Relaxed structures: Ni20B6Sn3

One point defect at a time was put into Ni20B6Sn3: B vacancy; Ni vacancy (14-fold site). The perfect cell has 29 atoms. Its lattice was held, and the atoms relaxed.

Ni20B6Sn3 (Fm-3m), spin-polarized, relaxed in r2SCAN (VASP):
{"group": "Fm-3m", "cell": {"a": 10.585}, "sites": [["B", "24e", 0, 0, 0.2756], ["Ni", "32f", 0.1145, 0.1145, 0.3855], ["Ni", "48h", 0, 0.1706, 0.1706], ["Sn", "4a", 0, 0, 0], ["Sn", "8c", 0.25, 0.25, 0.25]]}

Ni20B6Sn3 (Fm-3m), spin-polarized, relaxed in PBEsol (VASP):
{"group": "Fm-3m", "cell": {"a": 10.557}, "sites": [["B", "24e", 0, 0, 0.2751], ["Ni", "32f", 0.1146, 0.1146, 0.3854], ["Ni", "48h", 0, 0.1707, 0.1707], ["Sn", "4a", 0, 0, 0], ["Sn", "8c", 0.25, 0.25, 0.25]]}

A neutral B vacancy in Ni20B6Sn3 (Fm-3m), 29-atom cell, spin-polarized, relaxed in r2SCAN (VASP):
{"group": "I4mm", "cell": {"a": 7.485, "c": 10.585}, "sites": [["B", "2a", 0, 0, 0.7255], ["B", "8c", 0.2227, 0.2227, 0.4999], ["Ni", "8c", 0.1717, 0.1717, 0.8304], ["Ni", "8c", 0.1722, 0.1722, 0.1689], ["Ni", "8d", 0, 0.2281, 0.6149], ["Ni", "8d", 0, 0.2282, 0.3847], ["Ni", "8d", 0, 0.3415, 0.0001], ["Sn", "2a", 0, 0, 0.0031], ["Sn", "4b", 0, 0.5, 0.2502]]}

A neutral B vacancy in Ni20B6Sn3 (Fm-3m), 29-atom cell, spin-polarized, relaxed in PBEsol (VASP) (doubtful):
{"group": "I4mm", "cell": {"a": 7.465, "c": 10.557}, "sites": [["B", "2a", 0, 0, 0.7258], ["B", "8c", 0.2231, 0.2231, 0.4998], ["Ni", "8c", 0.1716, 0.1716, 0.8303], ["Ni", "8c", 0.1719, 0.1719, 0.1692], ["Ni", "8d", 0, 0.2282, 0.3846], ["Ni", "8d", 0, 0.2283, 0.6149], ["Ni", "8d", 0, 0.3415, 0.0001], ["Sn", "2a", 0, 0, 0.0029], ["Sn", "4b", 0, 0.5, 0.2504]]}

A neutral Ni vacancy (14-fold site) in Ni20B6Sn3 (Fm-3m), 29-atom cell, spin-polarized, relaxed in r2SCAN (VASP):
{"group": "Imm2", "cell": {"a": 7.485, "b": 10.585, "c": 7.485}, "sites": [["B", "4c", 0.2185, 0.5, 0.2239], ["B", "4c", 0.2251, 0.5, 0.7787], ["B", "4d", 0, 0.2728, 0.9983], ["Ni", "2a", 0, 0, 0.3517], ["Ni", "4c", 0.1599, 0.5, 0.499], ["Ni", "4d", 0, 0.3826, 0.232], ["Ni", "4d", 0, 0.3852, 0.7685], ["Ni", "8e", 0.169, 0.1677, 0.171], ["Ni", "8e", 0.1737, 0.1698, 0.8258], ["Ni", "8e", 0.2242, 0.386, 0.0027], ["Sn", "2a", 0, 0, 0.9842], ["Sn", "4d", 0, 0.2441, 0.5034]]}

A neutral Ni vacancy (14-fold site) in Ni20B6Sn3 (Fm-3m), 29-atom cell, spin-polarized, relaxed in PBEsol (VASP):
{"group": "Imm2", "cell": {"a": 7.465, "b": 10.557, "c": 7.465}, "sites": [["B", "4c", 0.2193, 0.5, 0.2245], ["B", "4c", 0.2258, 0.5, 0.778], ["B", "4d", 0, 0.2721, 0.9981], ["Ni", "2a", 0, 0, 0.3537], ["Ni", "4c", 0.1598, 0.5, 0.499], ["Ni", "4d", 0, 0.3823, 0.2328], ["Ni", "4d", 0, 0.385, 0.7677], ["Ni", "8e", 0.1688, 0.1676, 0.1711], ["Ni", "8e", 0.1737, 0.17, 0.8254], ["Ni", "8e", 0.2237, 0.386, 0.0026], ["Sn", "2a", 0, 0, 0.9839], ["Sn", "4d", 0, 0.2432, 0.5036]]}
